Relaxed structures: SrSi2

Biaxial strain was applied to SrSi2 in the (001) plane. Positive strain is tensile. The atoms and the rest of the lattice relaxed, so that the only stress is the imposed one.

SrSi2 (P4132), +0.75% biaxial strain in the (001) plane, relaxed in PBEsol (GPAW):
{"group": "P4_12_12", "cell": {"a": 6.546, "c": 6.442}, "sites": [["Si", "8b", 0.0768, 0.3265, 0.0461], ["Sr", "4a", 0.1258, 0.1258, 0.5]]}

SrSi2 (P4132), +1.5% biaxial strain in the (001) plane, relaxed in PBEsol (GPAW):
{"group": "P4_12_12", "cell": {"a": 6.595, "c": 6.389}, "sites": [["Si", "8b", 0.0765, 0.3258, 0.0444], ["Sr", "4a", 0.1267, 0.1267, 0.5]]}

SrSi2 (P4132), +2.25% biaxial strain in the (001) plane, relaxed in PBEsol (GPAW):
{"group": "P4_12_12", "cell": {"a": 6.643, "c": 6.339}, "sites": [["Si", "8b", 0.0764, 0.3253, 0.0427], ["Sr", "4a", 0.1277, 0.1277, 0.5]]}

SrSi2 (P4132), +2.25% biaxial strain in the (001) plane, relaxed in r2SCAN (VASP):
{"group": "P4_12_12", "cell": {"a": 6.686, "c": 6.392}, "sites": [["Si", "8b", 0.0785, 0.3268, 0.0426], ["Sr", "4a", 0.1273, 0.1273, 0.5]]}

SrSi2 (P4132), +2.25% biaxial strain in the (001) plane, relaxed in PBE (CP2K):
{"group": "P4_12_12", "cell": {"a": 6.694, "c": 6.389}, "sites": [["Si", "8b", 0.078, 0.3263, 0.043], ["Sr", "4a", 0.1279, 0.1279, 0.5]]}

SrSi2 (P4132), +2.25% biaxial strain in the (001) plane, other dimensions held, relaxed in PBEsol (GPAW):
{"group": "P4_12_12", "cell": {"a": 6.643, "c": 6.497}, "sites": [["Si", "8b", 0.0775, 0.3268, 0.0451], ["Sr", "4a", 0.1263, 0.1263, 0.5]]}
